Cr3Te4 (R-3)

Cr3Te4 was derived from Mo3Te4 (R-3) by replacing Mo by Cr.

PBEsol: plane-wave DFT (our DFT code), gave the structure
PET-OMat-S: machine-learned potential, relaxed for itself
r2SCAN: meta-GGA DFT (our DFT code), relaxed for itself
MS1: meta-GGA DFT (VASP), relaxed for itself

Computing times, on virtual CPUs of a shared Intel Xeon server
Method | k-points | One run
PBEsol (our DFT code) | 5×5×5 | 82 s on 1 CPU
r2SCAN (our DFT code) | 5×5×5 | 85 s on 1 CPU
MS1 (VASP) | 5×5×5 | not given
HSE06 (VASP) | 3×3×3 | not given
HISS (our DFT code) | 5×5×5 | 95 s on 12 CPUs
PET-OMat-S | n/a | under 1 s on 1 CPU
One run is the wall time to compute the 14-atom cell from scratch, at fixed geometry with those k-points, plus any analysis of its bands, orbitals and charges, which differs between methods.

The properties listed below are for a state with no moment on Cr. MS1 is a meta-GGA “made simple”, with one fitted parameter.

data_Cr3Te4
_symmetry_space_group_name_H-M 'R-3'
_symmetry_Int_Tables_number 148
_cell_length_a 9.846
_cell_length_b 9.846
_cell_length_c 10.868
_cell_angle_alpha 90
_cell_angle_beta 90
_cell_angle_gamma 120
loop_
_atom_site_label
_atom_site_fract_x
_atom_site_fract_y
_atom_site_fract_z
Cr1 0.0101 0.147 0.4048
Te1 0 0 0.2029
Te2 0.012 0.3709 0.2577

At 0 K, PBEsol finds no imaginary vibration at the zone centre.

Property | PBEsol | PET-OMat-S | r2SCAN | MS1
Formation energy (eV/atom) | −0.167 | −0.099 | −0.059 | −0.061
Volume per atom (Å³) | 21.72 | 22.87 | 23.06 | 22.32
Bulk modulus (GPa) | 52 | 40 | 43 | n/a
Shear modulus (GPa) | 19 | 17 | 17 | n/a
Debye temperature from elasticity (K) | 192 | 186 | 183 | n/a
Highest TO phonon at Γ (cm⁻¹) | 314 | 293 | 308 | n/a

It has no band gap in PBEsol. It has none in HISS either.

A sample of this composition has been made, with a cell that fits C2/m (quoted by Bose et al., 2024).